Magnetic moments of BaMn7O12 (Im-3)

The starting structure is that of SrMn7O12 (R-3), with Sr replaced by Ba.

VASP relaxed the atoms and the lattice in PBE+U, with PBE PAW potentials (O, Mn_pv, Ba_sv_GW), a 520 eV cutoff, Gaussian smearing of 0.05 eV, U = 3.9 eV on Mn d and 4×4×4 k-points along the computed cell's own vectors. r2SCAN was run once at that geometry, with no U, from the same starting spins. The spins are collinear and spin–orbit coupling is left out, so no moment has an orbital part. An atom's moment is the part within a sphere round it, so the atoms' moments needn't add up to the cell's. In a test, such moments on V to Ni lay typically 0.2 to 0.4 μB from measured ordered moments. In a test, a search of spin orders like the one below ended with antiparallel spins for three in four known antiferromagnets, and with parallel ones for seven in eight ferromagnets.

Computing times, on virtual CPUs of a shared Intel Xeon server
Method | k-points | Work | Runs | Total CPU time
PBE+U (VASP) | 4×4×4 | 1 cell of 20 atoms, relaxed | 9 | 5.1 h
r2SCAN (VASP) | 4×4×4 | 1 cell of 20 atoms, fixed geometry | 1 | 31 min
A total includes any relaxation, mostly from another method's geometry, and further runs for band edges, spin states, other properties or references, whose cells and meshes can differ.

In a metal, r2SCAN tends to overstate moments. The PBE+U formation energy is against the pure elements, each relaxed by the same method but with no U on Mn. It includes the fitted corrections of Wang et al. (2021) that the Materials Project uses: −0.687 eV for each O and −1.668 eV for each Mn. In a test on known compounds, such values lay typically 0.05 eV per atom from measured enthalpies, and over 0.18 in one case of ten. It doesn't show whether the crystal is stable against other compounds.

The crystal is cubic, Im-3 (No. 204), with a = 7.590 Å. These and the sites are of the conventional cell, and the computed one has 20 atoms.

Element | Site | Position | Spin moment in PBE+U (μB) | Spin moment in r2SCAN (μB)
O | 24g | 0, 0.1820, 0.3153 | −0.11 | −0.02
Mn | 6b | 0, 0, 1/2 | 4.01 | 3.89
Mn | 8c | 1/4, 1/4, 1/4 | 3.87 | 3.66
Ba | 2a | 0, 0, 0 | 0.01 | 0.01

Property | Method and value
Net spin moment of the 20-atom cell | PBE+U gives 27.00 μB, r2SCAN gives 26.99 μB
Formation energy | PBE+U gives −2.105 eV/atom
Volume | PBE+U gives 10.93 Å³ per atom

In PBE+U the state given has parallel spins, and no gap or one of under 0.1 eV. Its spins started with sizes of 5 μB on Mn. The crystal was first relaxed from a start with parallel spins, and two other patterns of signs were then tried at that geometry. The first state is the one given. The nearest other had antiparallel spins that don't cancel, with a net moment of 3.00 μB for this cell, and lay 91 meV per atom of Mn above it. An order that wasn't tried may lie lower. The relaxation kept the symmetry of the atoms and their starting spins. Any distortions of under 0.02 Å were then averaged out. The crystal started in the space group R-3 and ended in Im-3.